Trigonal SrMnC2O6 from first principles

The starting structure is that of BaMgC2O6 (R-3m), with Mg replaced by Mn, and Ba replaced by Sr.

VASP relaxed the atoms and the lattice in PBE+U, with PBE PAW potentials (C, O, Mn_pv, Sr_sv), a 520 eV cutoff, Gaussian smearing of 0.05 eV, U = 3.9 eV on Mn d and 5×4×3 k-points along the computed cell's own vectors. r2SCAN was run once at that geometry, with no U, from the same starting spins. The spins are collinear and spin–orbit coupling is left out, so no moment has an orbital part. An atom's moment is the part within a sphere round it, so the atoms' moments needn't add up to the cell's. In a test, such moments on V to Ni lay typically 0.2 to 0.4 μB from measured ordered moments. In a test, a search of spin orders like the one below ended with antiparallel spins for three in four known antiferromagnets, and with parallel ones for seven in eight ferromagnets.

Computing times, on virtual CPUs of a shared Intel Xeon server
Method | k-points | Work | Runs | Total CPU time
PBE+U (VASP) | 5×4×3 | 1 cell of 20 atoms, relaxed | 8 | 59 min
r2SCAN (VASP) | 5×4×3 | 1 cell of 20 atoms, fixed geometry | 1 | 20 min
A total includes any relaxation, mostly from another method's geometry, and further runs for band edges, spin states, other properties or references, whose cells and meshes can differ.

A machine-learned potential finds that the relaxed structure, once disturbed, distorts and gains about 58 meV per atom or more. The PBE+U formation energy is against the pure elements, each relaxed by the same method but with no U on Mn. It includes the fitted corrections of Wang et al. (2021) that the Materials Project uses: −0.687 eV for each O and −1.668 eV for each Mn. In a test on known compounds, such values lay typically 0.05 eV per atom from measured enthalpies, and over 0.18 in one case of ten. It doesn't show whether the crystal is stable against other compounds.

The crystal is trigonal (R-3m). Its 20-atom cell in POSCAR format:
SrMnC2O6
1.0
5.0707 0 0
0 2.9276 -5.7097
0 5.8552 5.7097
C O Mn Sr
4 12 2 2
Direct
0 0.4948 0.7526
0 0.5052 0.2474
0.5 0.9948 0.2526
0.5 0.0052 0.7474
0.7789 0.5728 0.8241
0.2211 0.5728 0.8241
0.5 0.1483 0.8969
0.2211 0.4272 0.1759
0.7789 0.4272 0.1759
0.5 0.8517 0.1031
0.2789 0.0728 0.3241
0.7211 0.0728 0.3241
0 0.6483 0.3969
0.7211 0.9272 0.6759
0.2789 0.9272 0.6759
0 0.3517 0.6031
0.5 0.5 0
0 0 0.5
0 0 0
0.5 0.5 0.5

Spin moments in μB, in the same order of atoms:
PBE+U: 0.01 0.01 −0.01 −0.01 0.01 0.01 0.01 0.01 0.01 0.01 −0.01 −0.01 −0.01 −0.01 −0.01 −0.01 4.63 −4.63 0.00 0.00
r2SCAN: 0.01 0.01 −0.01 −0.01 0.02 0.02 0.01 0.02 0.02 0.01 −0.02 −0.02 −0.01 −0.02 −0.02 −0.01 4.56 −4.56 0.00 0.00

Property | Method and value
Net spin moment of the 20-atom cell | PBE+U gives 0.00 μB, r2SCAN gives 0.00 μB
Formation energy | PBE+U gives −2.297 eV/atom
Volume | PBE+U gives 12.71 Å³ per atom

In PBE+U the state given has antiparallel spins that cancel, and a gap at the computed k-points. Its spins started with sizes of 5 μB on Mn. The cell was doubled to hold this order. The crystal was first relaxed from a start with parallel spins, and two other patterns of signs were then tried at that geometry. The lower lay 10 meV per atom of Mn below the first state, so it was relaxed in its turn and is the one given. The first had parallel spins, with a net moment of 10.00 μB for this cell. So small a difference leaves the true order open. The relaxation kept the symmetry of the atoms and their starting spins. Any distortions of under 0.02 Å were then averaged out.